Crystal record: Hf4Mn2FeCo5 (C2/m)

This crystal was modelled from Hf2MnCo3 (R-3m) by replacing 16.7% of the Co by Fe in an ordered pattern.

Method
PBEsol: plane-wave DFT, gave the structure
HSE06: hybrid DFT, at the PBEsol geometry
MACE-MPA-0: machine-learned potential, relaxed for itself

Computing times, on virtual CPUs of a shared AMD EPYC server
Method | k-points | One run
PBEsol | 7×7×7 | 83 s on 4 CPUs
r2SCAN | 7×7×7 | 1.8 min on 4 CPUs
HSE06 | 7×7×7 | 3.6 min on 16 CPUs
HISS | 7×7×7 | 6.1 min on 16 CPUs
MACE-MPA-0 | n/a | under 1 s on 1 CPU
PBEsol+DMFT (w2dynamics) | 8×8×8 | not given
One run is the wall time to compute the 12-atom cell from scratch, at fixed geometry with those k-points, plus any analysis of its bands, orbitals and charges, which differs between methods. DMFT's k-points and times are for primitive cells, which can have fewer atoms, and one run covers its bands and all the iterations of its loop.

The formation energy's elemental references include antiferromagnetic fcc Mn. HSE06 tends to make a metal's bands too wide and its moments too large, so a GGA is often nearer to measurement. Bulk Hf4Mn2FeCo5 was computed with parallel spins. At its relaxed geometry under PBEsol, one antiparallel start ends about 15 meV per magnetic atom higher, and no other order was tried.

Structure
The crystal is monoclinic (C2/m). Its primitive cell in extended XYZ format, in Å:
12
Lattice="4.8741 0.014 0.0111 2.4249 -4.2281 0.0111 2.4235 1.4289 -7.7076" pbc="T T T"
Mn 9.707 -2.776 -7.681
Mn 2.44 -1.409 -3.853
Fe 3.636 -2.099 -5.772
Co 1.212 -0.7 -1.924
Co 2.424 0.015 -5.778
Co 2.425 -2.814 -1.919
Co 6.073 -2.092 -5.767
Co 3.649 -0.693 -1.919
Hf 4.863 -2.808 -3.365
Hf 4.844 0.031 -7.238
Hf 4.86 -2.806 -0.461
Hf 4.878 0.012 -4.307

Properties
Formation energy (eV/atom): PBEsol gives −0.369, MACE-MPA-0 gives −0.368
Spin moment per atom (μB): PBEsol gives 0.48, HSE06 gives 1.07
Volume per atom (Å³): PBEsol gives 13.26, MACE-MPA-0 gives 13.92
Bulk modulus (GPa): MACE-MPA-0 gives 167

It has no band gap in PBEsol. It has none in HSE06 or HISS either. Dynamical mean-field theory (PBEsol+DMFT in w2dynamics; U = 7.3 eV and J = 0.88 eV on Co d; U = 6.6 eV and J = 0.82 eV on Fe d; U = 6 eV and J = 0.76 eV on Mn d) describes the paramagnet at 600 K. Such results depend on U and J. The paramagnet is a metal whose quasiparticles are damped, so its mass enhancement is rough. It has a mass enhancement of 2.1 and unscreened d moments of up to 1.5 μB.

Stability
At 0 K, MACE-MPA-0 finds no imaginary vibration in a supercell of 48 atoms. Its PBEsol energy of mixing from Hf2MnCo3 and Hf2MnFe3 in the R-3m structure is +6 meV/atom.